Crystal record: Sr2Fe2Ti4O13 (C2/m)

The starting structure is that of Ba2Ti6O13 (C2/m), with the Ti on one of its sites replaced by Fe, and Ba replaced by Sr.

VASP relaxed the atoms and the lattice in PBE+U, with PBE PAW potentials (O, Ti_pv, Fe_pv, Sr_sv), a 520 eV cutoff, Gaussian smearing of 0.05 eV, U = 5.3 eV on Fe d and 6×6×3 k-points along the computed cell's own vectors. r2SCAN was run once at that geometry, with no U, from the same starting spins. The spins are collinear and spin–orbit coupling is left out, so no moment has an orbital part. An atom's moment is the part within a sphere round it, so the atoms' moments needn't add up to the cell's. In a test, such moments on V to Ni lay typically 0.2 to 0.4 μB from measured ordered moments. In a test, a search of spin orders like the one below ended with antiparallel spins for three in four known antiferromagnets, and with parallel ones for seven in eight ferromagnets.

Computing times, on virtual CPUs of a shared Intel Xeon server
Method | k-points | Work | Runs | Total CPU time
PBE+U (VASP) | 6×6×3 | 1 cell of 21 atoms, relaxed | 6 | 4.7 h
r2SCAN (VASP) | 6×6×3 | 1 cell of 21 atoms, fixed geometry | 1 | 1.7 h
A total includes any relaxation, mostly from another method's geometry, and further runs for band edges, spin states, other properties or references, whose cells and meshes can differ.

The PBE+U formation energy is against the pure elements, each relaxed by the same method but with no U on Fe. It includes the fitted corrections of Wang et al. (2021) that the Materials Project uses: −0.687 eV for each O and −2.256 eV for each Fe. In a test on known compounds, such values lay typically 0.05 eV per atom from measured enthalpies, and over 0.18 in one case of ten. It doesn't show whether the crystal is stable against other compounds.

The crystal is monoclinic (C2/m). Its 21-atom cell in POSCAR format:
Sr2Fe2Ti4O13
1.0
0 -3.8377 0
-7.5661 1.9189 0.0329
1.3319 0 -9.2565
O Ti Fe Sr
13 4 2 2
Direct
0.5 0 0
0.4325 0.865 0.7017
0.5675 0.135 0.2983
0.3755 0.751 0.3878
0.6245 0.249 0.6122
0.3415 0.683 0.1026
0.6585 0.317 0.8974
0.2013 0.4027 0.4296
0.8548 0.7095 0.8826
0.1452 0.2905 0.1174
0.2546 0.5092 0.7483
0.7454 0.4908 0.2517
0.7987 0.5973 0.5704
0.6653 0.3305 0.4381
0.3347 0.6695 0.5619
0.2644 0.5289 0.2308
0.7356 0.4711 0.7692
0.6186 0.2373 0.094
0.3814 0.7627 0.906
0.0461 0.0921 0.7767
0.9539 0.9079 0.2233

Spin moments in μB, in the same order of atoms:
PBE+U: 0.00 −0.05 0.05 0.00 0.00 −0.06 0.06 0.00 −0.16 0.16 −0.06 0.06 0.00 0.01 −0.01 −0.02 0.02 4.26 −4.26 0.00 0.00
r2SCAN: 0.00 −0.07 0.07 0.00 0.00 −0.08 0.08 0.00 −0.21 0.21 −0.07 0.07 0.00 0.01 −0.01 −0.03 0.03 4.07 −4.07 0.00 0.00

Property | Method and value
Net spin moment of the 21-atom cell | PBE+U gives 0.00 μB, r2SCAN gives 0.00 μB
Formation energy | PBE+U gives −3.081 eV/atom
Volume | PBE+U gives 12.79 Å³ per atom

In PBE+U the state given has antiparallel spins that cancel, and a gap at the computed k-points. Its spins started with sizes of 5 μB on Fe. The crystal was first relaxed from a start with parallel spins, and one other pattern of signs was then tried at that geometry. That lay 82 meV per atom of Fe below the first state, so it was relaxed in its turn and is the one given. The first had parallel spins, with a net moment of 10.00 μB for this cell. An order that wasn't tried may lie lower. The relaxation kept the symmetry of the atoms and their starting spins. Any distortions of under 0.02 Å were then averaged out.